Relaxed structures: Hf2TiGeO8

In Hf2TiGeO8, every Ti atom was replaced by Si, Zr, Nb or Sn. Each began in the structure of Hf2TiGeO8, and the atoms and the lattice relaxed within its symmetry.

Hf2TiGeO8 (Cmmm), relaxed in r2SCAN (VASP):
{"group": "Cmmm", "cell": {"a": 6.542, "b": 6.634, "c": 6.169}, "sites": [["Ge", "2d", 0, 0, 0.5], ["Hf", "4l", 0, 0.5, 0.2521], ["O", "4g", 0.203, 0.5, 0], ["O", "4h", 0.2103, 0.5, 0.5], ["O", "8n", 0, 0.1857, 0.2574], ["Ti", "2a", 0, 0, 0]]}

Hf2TiGeO8 (Cmmm), relaxed in PBEsol (VASP):
{"group": "Cmmm", "cell": {"a": 6.543, "b": 6.627, "c": 6.16}, "sites": [["Ge", "2d", 0, 0, 0.5], ["Hf", "4l", 0, 0.5, 0.2516], ["O", "4g", 0.2032, 0.5, 0], ["O", "4h", 0.2097, 0.5, 0.5], ["O", "8n", 0, 0.1857, 0.2562], ["Ti", "2a", 0, 0, 0]]}

Hf2TiGeO8 (Cmmm), relaxed in SG4 (VASP):
{"group": "Cmmm", "cell": {"a": 6.541, "b": 6.626, "c": 6.16}, "sites": [["Ge", "2d", 0, 0, 0.5], ["Hf", "4l", 0, 0.5, 0.2517], ["O", "4g", 0.2032, 0.5, 0], ["O", "4h", 0.2097, 0.5, 0.5], ["O", "8n", 0, 0.1856, 0.2564], ["Ti", "2a", 0, 0, 0]]}

Hf2TiGeO8 (Cmmm), relaxed in vdW-DF (SIESTA):
{"group": "Cmmm", "cell": {"a": 6.668, "b": 6.776, "c": 6.303}, "sites": [["Ge", "2d", 0, 0, 0.5], ["Hf", "4l", 0, 0.5, 0.2507], ["O", "4g", 0.2022, 0.5, 0], ["O", "4h", 0.2064, 0.5, 0.5], ["O", "8n", 0, 0.1864, 0.2526], ["Ti", "2a", 0, 0, 0]]}

Hf2SiGeO8 (Cmmm), relaxed in r2SCAN (VASP):
{"group": "Cmmm", "cell": {"a": 6.399, "b": 6.552, "c": 5.997}, "sites": [["Ge", "2d", 0, 0, 0.5], ["Hf", "4l", 0, 0.5, 0.246], ["O", "4g", 0.2205, 0.5, 0], ["O", "4h", 0.2102, 0.5, 0.5], ["O", "8n", 0, 0.1813, 0.2372], ["Si", "2a", 0, 0, 0]]}

Hf2ZrGeO8 (Cmmm), relaxed in r2SCAN (VASP):
{"group": "Cmmm", "cell": {"a": 6.68, "b": 6.686, "c": 6.303}, "sites": [["Ge", "2d", 0, 0, 0.5], ["Hf", "4l", 0, 0.5, 0.2575], ["O", "4g", 0.1912, 0.5, 0], ["O", "4h", 0.2094, 0.5, 0.5], ["O", "8n", 0, 0.1892, 0.2707], ["Zr", "2a", 0, 0, 0]]}

Hf2ZrGeO8 (Cmmm), relaxed in PBEsol (VASP):
{"group": "Cmmm", "cell": {"a": 6.677, "b": 6.681, "c": 6.292}, "sites": [["Ge", "2d", 0, 0, 0.5], ["Hf", "4l", 0, 0.5, 0.257], ["O", "4g", 0.1916, 0.5, 0], ["O", "4h", 0.2086, 0.5, 0.5], ["O", "8n", 0, 0.1894, 0.2697], ["Zr", "2a", 0, 0, 0]]}

Hf2NbGeO8 (Cmmm), relaxed in PBEsol (VASP):
{"group": "Cmmm", "cell": {"a": 6.661, "b": 6.664, "c": 6.27}, "sites": [["Ge", "2d", 0, 0, 0.5], ["Hf", "4l", 0, 0.5, 0.2547], ["Nb", "2a", 0, 0, 0], ["O", "4g", 0.2013, 0.5, 0], ["O", "4h", 0.2021, 0.5, 0.5], ["O", "8n", 0, 0.1875, 0.2557]]}

Hf2SnGeO8 (Cmmm), relaxed in r2SCAN (VASP):
{"group": "Cmmm", "cell": {"a": 6.636, "b": 6.7, "c": 6.247}, "sites": [["Ge", "2d", 0, 0, 0.5], ["Hf", "4l", 0, 0.5, 0.2562], ["O", "4g", 0.1943, 0.5, 0], ["O", "4h", 0.209, 0.5, 0.5], ["O", "8n", 0, 0.1888, 0.2674], ["Sn", "2a", 0, 0, 0]]}

Hf2SnGeO8 (Cmmm), relaxed in SG4 (VASP):
{"group": "Cmmm", "cell": {"a": 6.642, "b": 6.702, "c": 6.244}, "sites": [["Ge", "2d", 0, 0, 0.5], ["Hf", "4l", 0, 0.5, 0.2562], ["O", "4g", 0.1938, 0.5, 0], ["O", "4h", 0.2081, 0.5, 0.5], ["O", "8n", 0, 0.1892, 0.2677], ["Sn", "2a", 0, 0, 0]]}

Hf2SnGeO8 (Cmmm), relaxed in vdW-DF (SIESTA):
{"group": "Cmmm", "cell": {"a": 6.792, "b": 6.868, "c": 6.414}, "sites": [["Ge", "2d", 0, 0, 0.5], ["Hf", "4l", 0, 0.5, 0.2566], ["O", "4g", 0.1908, 0.5, 0], ["O", "4h", 0.2041, 0.5, 0.5], ["O", "8n", 0, 0.1905, 0.2671], ["Sn", "2a", 0, 0, 0]]}

Hf2SnGeO8 (Cmmm), held on the lattice of Hf2TiGeO8, relaxed in r2SCAN (VASP):
{"group": "Cmmm", "cell": {"a": 6.542, "b": 6.634, "c": 6.169}, "sites": [["Ge", "2d", 0, 0, 0.5], ["Hf", "4l", 0, 0.5, 0.2562], ["O", "4g", 0.195, 0.5, 0], ["O", "4h", 0.2108, 0.5, 0.5], ["O", "8n", 0, 0.1895, 0.2674], ["Sn", "2a", 0, 0, 0]]}

Hf2SnGeO8 (Cmmm), held on the lattice of Hf2TiGeO8, relaxed in PBEsol (VASP):
{"group": "Cmmm", "cell": {"a": 6.543, "b": 6.627, "c": 6.16}, "sites": [["Ge", "2d", 0, 0, 0.5], ["Hf", "4l", 0, 0.5, 0.2561], ["O", "4g", 0.1947, 0.5, 0], ["O", "4h", 0.2101, 0.5, 0.5], ["O", "8n", 0, 0.1899, 0.2676], ["Sn", "2a", 0, 0, 0]]}
